Relaxed structures: NbMoSe2S2

A uniaxial stress strained NbMoSe2S2 along [1-100]. Positive strain is tensile. Indices refer to the conventional cell of the ordered crystal (P3m1). The atoms and the rest of the lattice relaxed, so that the only stress is the imposed one.

NbMoSe2S2 (P3m1), -0.5% uniaxial strain along [1-100], relaxed in PBE+D3(BJ) (VASP):
{"group": "Cm", "cell": {"a": 5.664, "b": 3.291, "c": 12.303, "beta": 90.02}, "sites": [["Mo", "2a", 0.1667, 0.5, 0.0101], ["Nb", "2a", 0.3332, 0, 0.4893], ["S", "2a", 0.1671, 0.5, 0.3637], ["S", "2a", 0.333, 0, 0.1322], ["Se", "2a", 0.1672, 0.5, 0.632], ["Se", "2a", 0.3328, 0, 0.8728]]}

NbMoSe2S2 (P3m1), -1% uniaxial strain along [1-100], relaxed in PBE+D3(BJ) (VASP):
{"group": "Cm", "cell": {"a": 5.635, "b": 3.295, "c": 12.315, "beta": 90.01}, "sites": [["Mo", "2a", 0.1663, 0.5, 0.0103], ["Nb", "2a", 0.3335, 0, 0.4891], ["S", "2a", 0.168, 0.5, 0.3635], ["S", "2a", 0.3322, 0, 0.1323], ["Se", "2a", 0.1679, 0.5, 0.6319], ["Se", "2a", 0.3321, 0, 0.873]]}

NbMoSe2S2 (P3m1), -1.5% uniaxial strain along [1-100], relaxed in PBE+D3(BJ) (VASP):
{"group": "Cm", "cell": {"a": 5.607, "b": 3.3, "c": 12.325, "beta": 90.01}, "sites": [["Mo", "2a", 0.1661, 0.5, 0.0104], ["Nb", "2a", 0.3336, 0, 0.489], ["S", "2a", 0.1688, 0.5, 0.3633], ["S", "2a", 0.3315, 0, 0.1325], ["Se", "2a", 0.1686, 0.5, 0.6319], ["Se", "2a", 0.3314, 0, 0.873]]}

NbMoSe2S2 (P3m1), -1.5% uniaxial strain along [1-100], other dimensions held, relaxed in PBE+D3(BJ) (VASP):
{"group": "Cm", "cell": {"a": 5.607, "b": 3.286, "c": 12.303, "beta": 90.0}, "sites": [["Mo", "2a", 0.1663, 0.5, 0.9895], ["Nb", "2a", 0.3335, 0, 0.511], ["S", "2a", 0.1682, 0.5, 0.6372], ["S", "2a", 0.332, 0, 0.8671], ["Se", "2a", 0.1681, 0.5, 0.3678], ["Se", "2a", 0.332, 0, 0.1273]]}
